Crystal record: Lu2Tl2SSe3 (P3m1)

Lu2Tl2SSe3 was modelled from Y2Tl2SSe3 (P3m1) by replacing Y by Lu.

How was it computed?
Structure relaxed by r2SCAN in our DFT code. Also run on that structure: the hybrid HSE06 (our DFT code). Relaxed separately: PBEsol (our DFT code).

Computing times, on virtual CPUs of a shared AMD EPYC server
Method | k-points | One run
r2SCAN (our DFT code) | 7×7×2 | 53 s on 1 CPU
PBEsol (our DFT code) | 7×7×2 | 34 s on 1 CPU
MS2 (GPAW) | 7×7×2 | not given
ωB97X (VASP) | 4×4×1 | not given
HSE06 (our DFT code) | 4×4×1 | 54 s on 1 CPU
HSE06+BSE (VASP) | 8×8×2 | not given
One run is the wall time to compute the 8-atom cell from scratch, at fixed geometry with those k-points, plus any analysis of its bands, orbitals and charges, which differs between methods. The time of a method with +BSE in its name includes its semilocal bands and screening, but not the run whose gap it borrows.

Spin-orbit coupling is left out of the properties listed below, though the crystal holds Tl. The formation energy's elemental references include the S8 molecule.

Where are the atoms?
The crystal is trigonal (P3m1). Its primitive cell in extended XYZ format, in Å:
8
Lattice="4.0318 0 0 -2.0159 3.4916 0 0 0 15.4575" pbc="T T T"
S 0 2.328 2.319
Se 0 0 5.308
Se 0 0 10.001
Se 0 2.328 13.148
Lu 2.016 1.164 3.711
Lu 2.016 1.164 11.56
Tl 0 0 15.456
Tl 0 2.328 7.614

What does the calculation predict?
Property | Method and value
Band gap (eV) | r2SCAN gives 1.23, HSE06 gives 1.48, PBEsol gives 0.75
Formation energy (eV/atom) | r2SCAN gives −1.586, PBEsol gives −1.343
Volume per atom (Å³) | r2SCAN gives 27.20, PBEsol gives 26.02
Mean static permittivity | r2SCAN gives 22.6, PBEsol gives 23.1
Bulk modulus (GPa) | PBEsol gives 48
Harmonic-mean electron mass (m_e) | r2SCAN gives 0.377, PBEsol gives 0.334

In r2SCAN the gap is indirect; the conduction edge is mainly Tl p. ωB97X typically makes a semiconductor's gap 4.2 eV too wide. The hybrid ωB97X in the program VASP disagrees on the band gap, giving 5.33 eV. Excitons were added by the Bethe-Salpeter equation (HSE06+BSE, in VASP), on r2SCAN bands moved rigidly to the gap of HSE06. The equation's k-mesh and limited bands can put its refractive index 5% off, or 10% near the absorption edge. HSE06's gap is often 1 to 3 eV too narrow in a wide-gap crystal, and about 1 eV in a thin film, which puts the excitons too low by as much, and an index up to 15% too high. In HSE06+BSE, the mean refractive index at 589 nm is 3.25.

What is known of its stability?
At 0 K, r2SCAN finds no imaginary vibration at the zone centre.